Crystal record: MgNbRh2 (P4/mmm)

MgNbRh2 was derived from MgWRh2 (P4/mmm) by replacing W by Nb.

Our DFT code relaxed the cell in PBEsol, with our DFT code's soft PAW datasets, plane waves to 420 eV, Gaussian smearing of 0.1 eV. A copy was also relaxed with the machine-learned potential PET-OMat-S.

Computing times, on virtual CPUs of a shared AMD EPYC server
Method | k-points | One run
PBEsol (our DFT code) | 14×14×6 | 29 s on 1 CPU
r2SCAN (our DFT code) | 14×14×6 | 21 s on 1 CPU
TM (VASP) | 14×14×6 | not given
HSE06 (our DFT code) | 11×11×5 | 32 s on 4 CPUs
PET-OMat-S | n/a | under 1 s on 1 CPU
PBEsol+DMFT (w2dynamics) | 18×18×8 | not given
One run is the wall time to compute the 4-atom cell from scratch, at fixed geometry with those k-points, plus any analysis of its bands, orbitals and charges, which differs between methods. DMFT's k-points and times are for primitive cells, which can have fewer atoms, and one run covers its bands and all the iterations of its loop.

The plasma energy is the unscreened one, from the bands' slopes on the Fermi surface, which was sampled on a fine grid of its own, and not on the k-mesh. It is not the plasmon's energy, which is shifted by transitions between bands. Among metals that have been measured, Drude fits to optical data mostly come within 10% of such values for simple and noble metals. They are up to about 40% lower for transition metals and their compounds, and lower still for strongly correlated ones. The mean over directions is a root mean square. The product ρλ of resistivity and mean free path follows from the Fermi surface alone, which was sampled on a fine grid of its own, and not on the k-mesh. It assumes one mean free path λ for all electrons, and gives neither ρ nor λ by itself. The smaller it is, the less resistivity a thin film's or wire's surfaces add. As a guide to real films it is rough: among metals that have been measured, fits to resistivity against thickness match it for some, and are larger for most, at times tenfold. The mean over directions is a harmonic one.

data_MgNbRh2
_symmetry_space_group_name_H-M 'P4/mmm'
_symmetry_Int_Tables_number 123
_cell_length_a 3.015
_cell_length_b 3.015
_cell_length_c 6.683
_cell_angle_alpha 90
_cell_angle_beta 90
_cell_angle_gamma 90
loop_
_atom_site_label
_atom_site_fract_x
_atom_site_fract_y
_atom_site_fract_z
Mg1 0 0 0
Rh1 0.5 0.5 0.2528
Nb1 0 0 0.5

Property | Method and value
Formation energy (eV/atom) | PBEsol gives −0.468, PET-OMat-S gives −0.494
Volume per atom (Å³) | PBEsol gives 15.19, PET-OMat-S gives 15.86
Drude plasma energy (mean over directions), in eV | PBEsol gives 5.38
Resistivity times mean free path, ρλ (mean over directions), in 10⁻¹⁶ Ω m² | PBEsol gives 8.14

It has no band gap in PBEsol, and the states at the Fermi level are mainly Nb d and Rh d. It has none in HSE06 either. Dynamical mean-field theory (PBEsol+DMFT in w2dynamics; U = 3 eV and J = 0.48 eV on Nb d; U = 4.5 eV and J = 0.67 eV on Rh d) describes the paramagnet at 600 K. Such results depend on U and J. The paramagnet is a Fermi liquid. It has a mass enhancement of 1.1 and no large unscreened d moment.

At 0 K, PBEsol finds an imaginary vibration in a supercell of 200 atoms, which may only come from too few k-points, though r2SCAN in our DFT code finds no imaginary vibration at the zone centre.